Relaxed structures: Ba3Au8Sn3

The amount of Cu in Ba3Au8Sn3 was varied, by putting it in place of one Au atom (8-fold site) in cells of 42, 28 and 14 atoms. In each cell the atoms and the lattice relaxed.

Ba3Au8Sn3 (C2/m), relaxed in PBEsol (our DFT code):
{"group": "C2/m", "cell": {"a": 17.542, "b": 4.637, "c": 9.923, "beta": 122.36}, "sites": [["Au", "4i", 0.0136, 0.5, 0.704], ["Au", "4i", 0.1082, 0, 0.3748], ["Au", "4i", 0.1349, 0, 0.8384], ["Au", "4i", 0.139, 0.5, 0.2556], ["Ba", "2a", 0, 0, 0], ["Ba", "4i", 0.2011, 0.5, 0.6528], ["Sn", "2c", 0, 0, 0.5], ["Sn", "4i", 0.1762, 0.5, 0.0178]]}

Ba3Au8Sn3 (C2/m), relaxed in HSE06 (our DFT code):
{"group": "C2/m", "cell": {"a": 17.791, "b": 4.715, "c": 9.993, "beta": 122.09}, "sites": [["Au", "4i", 0.0155, 0.5, 0.7036], ["Au", "4i", 0.1068, 0, 0.3741], ["Au", "4i", 0.136, 0, 0.8395], ["Au", "4i", 0.1373, 0.5, 0.2537], ["Ba", "2a", 0, 0, 0], ["Ba", "4i", 0.2013, 0.5, 0.6534], ["Sn", "2c", 0, 0, 0.5], ["Sn", "4i", 0.1761, 0.5, 0.0156]]}

Ba3Au8Sn3 (C2/m), relaxed in LDA (SIESTA):
{"group": "C2/m", "cell": {"a": 17.331, "b": 4.638, "c": 9.875, "beta": 123.04}, "sites": [["Au", "4i", 0.011, 0.5, 0.6998], ["Au", "4i", 0.1113, 0, 0.3788], ["Au", "4i", 0.1324, 0, 0.8398], ["Au", "4i", 0.1421, 0.5, 0.2631], ["Ba", "2a", 0, 0, 0], ["Ba", "4i", 0.2012, 0.5, 0.6597], ["Sn", "2c", 0, 0, 0.5], ["Sn", "4i", 0.1757, 0.5, 0.0201]]}

Cu substituting for Au (8-fold site) in Ba3Au8Sn3 (C2/m), 4.17% Cu, relaxed in r2SCAN (our DFT code):
42
Lattice="-5.3295 0 8.5303 8.8689 -7.0054 -0.0297 8.8689 7.0054 -0.0297" pbc="T T T"
Ba 0.016 0 0.022
Sn 11.858 0 0.109
Sn 3.084 -2.326 0.174
Sn 3.084 2.326 0.174
Au 14.434 0 1.285
Au 5.68 -2.254 1.44
Au 5.68 2.254 1.44
Au 9.951 -4.631 2.127
Au 9.853 0 2.062
Au 9.951 4.631 2.127
Cu 7.134 0 2.339
Au 7.029 -4.718 2.468
Au 7.029 4.718 2.468
Ba 12.294 -2.312 2.927
Ba 12.294 2.312 2.927
Ba 3.444 0 2.958
Au 8.622 -2.288 3.088
Au 8.622 2.288 3.088
Au -0.055 0 3.2
Sn 6.145 -2.314 4.298
Sn -2.649 0 4.272
Sn 6.145 2.314 4.298
Au 3.543 -2.356 5.272
Au 12.529 0 5.299
Au 3.543 2.356 5.272
Ba 0.08 -2.354 5.531
Ba 8.957 0 5.508
Ba 0.08 2.354 5.531
Au 5.466 0 5.925
Au 5.425 -4.667 5.976
Au 5.425 4.667 5.976
Au 2.457 0 6.336
Au 2.441 -4.708 6.367
Au 2.441 4.708 6.367
Au 6.825 -2.351 7.175
Au -2.01 0 7.195
Au 6.825 2.351 7.175
Ba 3.573 -2.367 8.442
Sn 9.389 -2.377 8.372
Sn 0.575 0 8.392
Ba 3.573 2.367 8.442
Sn 9.389 2.377 8.372

Cu substituting for Au (8-fold site) in Ba3Au8Sn3 (C2/m), 4.17% Cu, relaxed in PBEsol (our DFT code):
42
Lattice="-5.2799 0 8.4595 8.7434 -6.9137 -0.0562 8.7434 6.9137 -0.0562" pbc="T T T"
Ba 0.015 0 0.021
Sn 11.709 0 0.078
Sn 3.043 -2.298 0.165
Sn 3.043 2.298 0.165
Au 14.258 0 1.266
Au 5.616 -2.236 1.408
Au 5.616 2.236 1.408
Au 9.738 0 2.03
Au 9.827 -4.576 2.094
Au 9.827 4.576 2.094
Cu 7.024 0 2.34
Au 6.943 -4.644 2.454
Au 6.943 4.644 2.454
Ba 12.122 -2.283 2.856
Ba 3.395 0 2.905
Ba 12.122 2.283 2.856
Au 8.522 -2.261 3.02
Au 8.522 2.261 3.02
Au -0.055 0 3.164
Sn 6.06 -2.271 4.219
Sn -2.62 0 4.245
Sn 6.06 2.271 4.219
Au 3.488 -2.323 5.21
Au 12.324 0 5.213
Au 3.488 2.323 5.21
Ba 8.804 0 5.421
Ba 0.056 -2.326 5.48
Ba 0.056 2.326 5.48
Au 5.277 -4.6 5.905
Au 5.281 0 5.882
Au 5.277 4.6 5.905
Au 2.374 0 6.244
Au 2.369 -4.638 6.278
Au 2.369 4.638 6.278
Au 6.692 -2.316 7.04
Au 6.692 2.316 7.04
Au -2.028 0 7.089
Sn 9.224 -2.336 8.248
Sn 9.224 2.336 8.248
Ba 3.497 -2.332 8.345
Sn 0.529 0 8.293
Ba 3.497 2.332 8.345

Cu substituting for Au (8-fold site) in Ba3Au8Sn3 (C2/m), 4.17% Cu, relaxed in HSE06 (our DFT code):
42
Lattice="-5.3226 0 8.5385 8.8696 -7.0245 -0.0221 8.8696 7.0245 -0.0221" pbc="T T T"
Ba 0.005 0 0.021
Sn 11.885 0 0.112
Sn 3.095 -2.335 0.152
Sn 3.095 2.335 0.152
Au 14.445 0 1.33
Au 5.668 -2.277 1.441
Au 5.668 2.277 1.441
Au 9.964 -4.66 2.132
Au 9.882 0 2.099
Au 9.964 4.66 2.132
Cu 7.095 0 2.418
Au 7.025 -4.713 2.493
Au 7.025 4.713 2.493
Ba 12.309 -2.328 2.941
Ba 12.309 2.328 2.941
Ba 3.454 0 2.964
Au 8.657 -2.307 3.104
Au 8.657 2.307 3.104
Au -0.073 0 3.189
Sn 6.17 -2.319 4.284
Sn -2.649 0 4.263
Sn 6.17 2.319 4.284
Au 3.595 -2.352 5.317
Au 12.551 0 5.339
Au 3.595 2.352 5.317
Ba 0.086 -2.356 5.543
Ba 8.961 0 5.53
Ba 0.086 2.356 5.543
Au 5.426 -4.674 5.968
Au 5.439 0 5.951
Au 5.426 4.674 5.968
Au 2.444 -4.71 6.374
Au 2.449 0 6.36
Au 2.444 4.71 6.374
Au 6.818 -2.35 7.155
Au -2.026 0 7.163
Au 6.818 2.35 7.155
Sn 9.37 -2.373 8.392
Sn 0.538 0 8.41
Sn 9.37 2.373 8.392
Ba 3.569 -2.366 8.477
Ba 3.569 2.366 8.477

Cu substituting for Au (8-fold site) in Ba3Au8Sn3 (C2/m), 6.25% Cu, relaxed in r2SCAN (our DFT code):
28
Lattice="-8.8489 2.3388 0.0457 0.0006 9.3575 -0.0008 -3.5159 -2.3389 -8.4738" pbc="T T T"
Sn -9.323 2.338 -8.276
Sn -9.297 7.02 -8.268
Au -6.728 2.262 -7.004
Au -6.71 7.095 -7.007
Au -11.358 2.338 -6.334
Au -11.312 7.016 -6.279
Cu -5.232 0.004 -6.109
Au -5.331 4.676 -5.996
Ba -8.943 4.677 -5.493
Ba -8.964 9.361 -5.489
Au -3.734 2.281 -5.347
Au -3.748 7.079 -5.348
Sn -6.222 2.31 -4.15
Sn -6.236 7.043 -4.147
Au -8.813 2.329 -3.154
Au -8.833 7.029 -3.165
Ba -3.457 4.672 -2.954
Ba -3.444 0.006 -2.945
Au -6.914 4.671 -2.565
Au -6.964 9.362 -2.492
Au -1.063 2.339 -2.15
Au -1.117 7.022 -2.128
Au -5.523 2.343 -1.267
Au -5.576 7.014 -1.278
Sn -2.944 2.34 -0.082
Sn -3.025 7.017 -0.066
Ba -8.804 2.312 0.005
Ba -8.816 7.044 0.005

Cu substituting for Au (8-fold site) in Ba3Au8Sn3 (C2/m), 6.25% Cu, relaxed in PBEsol (our DFT code):
28
Lattice="-8.7252 2.3096 0.0729 -0.0008 9.2355 -0.0009 -3.4397 -2.3077 -8.3776" pbc="T T T"
Sn -9.156 2.307 -8.165
Sn -9.139 6.932 -8.146
Au -6.585 2.241 -6.917
Au -6.569 6.996 -6.916
Au -11.152 2.309 -6.219
Au -11.123 6.928 -6.157
Cu -5.14 0.005 -5.987
Au -5.261 4.616 -5.841
Ba -8.795 4.617 -5.421
Ba -8.809 9.241 -5.415
Au -3.637 2.261 -5.294
Au -3.648 6.976 -5.295
Sn -6.107 2.271 -4.107
Sn -6.118 6.964 -4.103
Au -8.671 2.302 -3.097
Au -8.686 6.937 -3.105
Ba -3.391 0.005 -2.909
Ba -3.403 4.613 -2.905
Au -6.876 4.615 -2.491
Au -6.929 9.239 -2.409
Au -1.062 2.309 -2.142
Au -1.11 6.93 -2.119
Au -5.465 2.309 -1.285
Au -5.504 6.927 -1.287
Sn -2.914 2.308 -0.09
Sn -2.981 6.929 -0.065
Ba -8.681 2.287 0.03
Ba -8.692 6.949 0.03

Cu substituting for Au (8-fold site) in Ba3Au8Sn3 (C2/m), 6.25% Cu, relaxed in HSE06 (our DFT code):
28
Lattice="-8.8583 2.3496 0.0344 -0.0013 9.3935 0.0013 -3.5303 -2.3491 -8.4739" pbc="T T T"
Sn -9.337 2.347 -8.302
Sn -9.318 7.044 -8.296
Au -6.75 2.29 -7.023
Au -6.735 7.105 -7.026
Au -11.36 2.346 -6.315
Au -11.328 7.044 -6.292
Cu -5.291 0.002 -6.042
Au -5.365 4.695 -5.959
Ba -8.948 4.698 -5.515
Ba -8.962 9.395 -5.51
Au -3.722 2.302 -5.341
Au -3.731 7.088 -5.341
Sn -6.219 2.325 -4.182
Sn -6.231 7.067 -4.181
Au -8.805 7.056 -3.152
Au -8.789 2.343 -3.145
Ba -3.453 0.005 -2.932
Ba -3.464 4.691 -2.937
Au -6.943 4.69 -2.58
Au -6.992 9.399 -2.505
Au -1.075 2.349 -2.152
Au -1.117 7.049 -2.132
Au -5.554 2.352 -1.307
Au -5.602 7.04 -1.317
Sn -2.982 2.351 -0.086
Sn -3.047 7.047 -0.071
Ba -8.827 2.332 0.006
Ba -8.84 7.064 0.007

Cu substituting for Au (8-fold site) in Ba3Au8Sn3 (C2/m), 12.5% Cu, relaxed in r2SCAN (our DFT code):
14
Lattice="0 -4.64 0 -8.8069 2.32 0.1163 -3.4312 2.32 -8.5124" pbc="T T T"
Sn -9.157 2.32 -8.219
Au -6.564 2.32 -6.943
Au -11.276 2.32 -6.273
Cu -5.144 0 -6.134
Au -3.8 -2.32 -5.432
Ba -8.884 0 -5.449
Sn -6.205 2.32 -4.081
Au -8.807 2.32 -3.133
Ba -3.425 0 -2.976
Au -6.827 0 -2.495
Au -1.103 -2.32 -2.145
Au -5.485 -2.32 -1.2
Ba -8.731 -2.32 0.031
Sn -2.947 -2.32 -0.008

Cu substituting for Au (8-fold site) in Ba3Au8Sn3 (C2/m), 12.5% Cu, relaxed in PBEsol (our DFT code):
14
Lattice="0 -4.5841 0 -8.6719 2.292 0.1367 -3.3574 2.292 -8.4092" pbc="T T T"
Sn -8.995 2.292 -8.109
Au -6.424 2.292 -6.854
Au -11.059 2.292 -6.158
Cu -5.066 0 -5.992
Au -3.682 -2.292 -5.365
Ba -8.723 0 -5.378
Sn -6.074 2.292 -4.044
Au -8.645 2.292 -3.072
Ba -3.37 0 -2.933
Au -6.814 0 -2.421
Au -1.089 -2.292 -2.128
Au -5.417 -2.292 -1.223
Sn -2.903 -2.292 -0.017
Ba -8.601 -2.292 0.06

Cu substituting for Au (8-fold site) in Ba3Au8Sn3 (C2/m), 12.5% Cu, relaxed in HSE06 (our DFT code):
14
Lattice="0 -4.6647 0 -8.809 2.3324 0.0829 -3.4643 2.3324 -8.5131" pbc="T T T"
Sn -9.192 2.332 -8.283
Au -6.617 2.332 -6.977
Au -11.283 2.332 -6.298
Cu -5.22 0 -6.07
Ba -8.892 0 -5.487
Au -3.759 -2.332 -5.414
Sn -6.191 2.332 -4.141
Au -8.767 2.332 -3.129
Ba -3.428 0 -2.968
Au -6.873 0 -2.535
Au -1.103 -2.332 -2.14
Au -5.515 -2.332 -1.273
Ba -8.758 -2.332 0.023
Sn -2.988 -2.332 -0.022

Cu substituting for Au (8-fold site) in Ba3Au8Sn3 (C2/m), 12.5% Cu, relaxed in LDA (SIESTA):
14
Lattice="0 -4.5677 0 -8.5817 2.2838 0.1907 -3.2689 2.2838 -8.3176" pbc="T T T"
Sn -8.86 2.284 -7.966
Au -6.27 2.284 -6.763
Au -10.884 2.284 -5.99
Cu -4.952 0 -5.904
Au -3.587 -2.284 -5.283
Ba -8.56 0 -5.315
Sn -5.985 2.284 -3.969
Au -8.559 2.284 -3.016
Ba -3.349 0 -2.855
Au -6.783 0 -2.336
Au -1.073 -2.284 -2.144
Au -5.387 -2.284 -1.183
Sn -2.853 -2.284 -0.025
Ba -8.508 -2.284 0.114
